Relaxed structures: YSc2In3N6

In YSc2In3N6, every In atom was replaced by Al or Ga. Each began in the structure of YSc2In3N6, and the atoms and the lattice relaxed within its symmetry.

YSc2In3N6 (Cm), relaxed in PBEsol (VASP):
{"group": "Cm", "cell": {"a": 16.972, "b": 3.282, "c": 5.654, "beta": 108.72}, "sites": [["In", "2a", 0.1679, 0, 0.836], ["In", "2a", 0.3329, 0, 0.6622], ["In", "2a", 0.4992, 0.5, 0.0058], ["N", "2a", 0.0848, 0.5, 0.9319], ["N", "2a", 0.0894, 0, 0.4148], ["N", "2a", 0.2498, 0.5, 0.7502], ["N", "2a", 0.2502, 0, 0.2461], ["N", "2a", 0.4116, 0, 0.0844], ["N", "2a", 0.4138, 0.5, 0.5738], ["Sc", "2a", 0.1691, 0.5, 0.3331], ["Sc", "2a", 0.3304, 0.5, 0.1569], ["Y", "2a", 0.001, 0.5, 0.5049]]}

YSc2Al3N6 (Cm), relaxed in PBEsol (VASP):
{"group": "Cm", "cell": {"a": 15.999, "b": 3.073, "c": 5.41, "beta": 108.73}, "sites": [["Al", "2a", 0.1717, 0, 0.86], ["Al", "2a", 0.3349, 0, 0.6751], ["Al", "2a", 0.4984, 0.5, 0.0084], ["N", "2a", 0.0809, 0, 0.3802], ["N", "2a", 0.0913, 0.5, 0.9197], ["N", "2a", 0.2471, 0.5, 0.7543], ["N", "2a", 0.2517, 0, 0.2434], ["N", "2a", 0.4061, 0.5, 0.6026], ["N", "2a", 0.4179, 0, 0.0536], ["Sc", "2a", 0.1686, 0.5, 0.3371], ["Sc", "2a", 0.3318, 0.5, 0.154], ["Y", "2a", 0.4997, 0, 0.5118]]}

YSc2Ga3N6 (Cm), unstable to distortion according to a learned potential, relaxed in PBEsol (VASP):
{"group": "Cm", "cell": {"a": 16.142, "b": 3.11, "c": 5.536, "beta": 106.89}, "sites": [["Ga", "2a", 0.0051, 0, 0.0353], ["Ga", "2a", 0.1715, 0, 0.8576], ["Ga", "2a", 0.3378, 0, 0.6817], ["N", "2a", 0.0835, 0, 0.3963], ["N", "2a", 0.0866, 0.5, 0.9258], ["N", "2a", 0.2473, 0, 0.2199], ["N", "2a", 0.2481, 0.5, 0.744], ["N", "2a", 0.4003, 0.5, 0.568], ["N", "2a", 0.419, 0, 0.0594], ["Sc", "2a", 0.1707, 0.5, 0.3402], ["Sc", "2a", 0.3306, 0.5, 0.1473], ["Y", "2a", 0.4994, 0, 0.5244]]}

YSc2Ga3N6 (Cm), held on the lattice of YSc2In3N6, relaxed in PBEsol (VASP):
{"group": "Cm", "cell": {"a": 16.973, "b": 3.282, "c": 5.654, "beta": 108.72}, "sites": [["Ga", "2a", 0.1915, 0, 0.8004], ["Ga", "2a", 0.348, 0, 0.7137], ["Ga", "2a", 0.4936, 0.5, 0.9692], ["N", "2a", 0.057, 0.5, 0.9662], ["N", "2a", 0.1013, 0, 0.4858], ["N", "2a", 0.2325, 0, 0.1722], ["N", "2a", 0.2608, 0.5, 0.7352], ["N", "2a", 0.4068, 0, 0.092], ["N", "2a", 0.4088, 0.5, 0.5979], ["Sc", "2a", 0.1635, 0.5, 0.296], ["Sc", "2a", 0.3291, 0.5, 0.1579], ["Y", "2a", 0.0072, 0.5, 0.5137]]}
